Relaxed structures: In4AlP2As3

Films of In4AlP2As3 with (100) faces were cut to different thicknesses. Each has the bulk's composition, and bare surfaces. Indices refer to the conventional cell of the ordered crystal (I-4m2). The in-plane lattice was held at the bulk's, and all atoms relaxed.

The (100) surface of In4AlP2As3 (I-4m2), 4.2 Å film, relaxed in PBEsol:
20
Lattice="4.1863 0 0 0 29.5552 0 0 0 15.0933" pbc="T T F"
As 2.093 5.988 5.979
As 2.093 29.338 6.031
As 2.093 23.073 6.177
P 2.093 11.465 6.517
P 2.093 17.665 6.565
In 0 4.862 7.025
In 0 28.233 7.09
Al 0 22.305 7.275
In 0 10.408 7.439
In 0 16.605 7.488
In 2.093 1.828 7.605
In 2.093 25.186 7.654
Al 2.093 7.528 7.818
In 2.093 13.456 8.003
In 2.093 19.639 8.068
P 0 2.887 8.529
P 0 26.242 8.576
As 0 8.295 8.916
As 0 14.56 9.062
As 0 20.765 9.115

The (100) surface of In4AlP2As3 (I-4m2), 6.3 Å film, relaxed in PBEsol:
30
Lattice="4.1863 0 0 0 29.5552 0 0 0 17.1866" pbc="T T F"
As 2.093 0.014 6.182
As 2.093 23.563 6.227
As 2.093 6.04 6.319
P 2.093 11.782 6.29
P 2.093 17.864 6.287
In 0 16.574 6.848
In 0 4.642 6.917
In 0 10.495 6.857
Al 0 22.441 6.908
In 0 28.202 6.861
In 2.093 1.204 8.593
P 0 2.72 8.593
Al 2.093 7.088 8.593
As 0 8.495 8.593
In 2.093 12.969 8.593
As 0 14.592 8.593
In 2.093 19.038 8.593
As 0 20.661 8.593
In 2.093 24.824 8.593
P 0 26.334 8.593
In 0 4.642 10.27
In 0 10.495 10.329
In 0 16.574 10.339
Al 0 22.441 10.279
In 0 28.202 10.325
As 2.093 6.04 10.867
P 2.093 11.782 10.897
P 2.093 17.864 10.9
As 2.093 0.014 11.004
As 2.093 23.563 10.96

The (100) surface of In4AlP2As3 (I-4m2), 8.4 Å film, relaxed in PBEsol:
40
Lattice="4.1863 0 0 0 29.5552 0 0 0 19.2798" pbc="T T F"
P 2.093 11.776 6.183
As 2.093 29.549 6.202
As 2.093 6.042 6.274
P 2.093 17.868 6.253
As 2.093 23.528 6.276
In 0 10.554 6.883
In 0 16.631 6.931
In 0 4.749 7.081
Al 0 22.475 7.076
In 0 28.278 7.068
Al 2.093 7.237 8.419
In 2.093 13.069 8.378
In 2.093 1.367 8.46
In 2.093 19.123 8.469
In 2.093 24.93 8.522
As 0 8.587 8.579
As 0 14.64 8.599
P 0 2.83 8.695
As 0 20.698 8.738
P 0 26.398 8.736
As 2.093 5.92 10.542
P 2.093 11.62 10.544
P 2.093 17.608 10.584
As 2.093 23.364 10.7
As 2.093 29.418 10.681
In 0 4.345 10.81
In 0 10.153 10.758
In 0 16.145 10.819
Al 0 22.015 10.861
In 0 27.847 10.902
Al 2.093 7.697 12.204
In 2.093 13.5 12.212
In 2.093 19.527 12.198
In 2.093 1.854 12.349
In 2.093 25.332 12.397
P 0 3.091 13.027
As 0 8.75 13.004
As 0 20.819 13.006
As 0 14.772 13.078
P 0 26.554 13.096
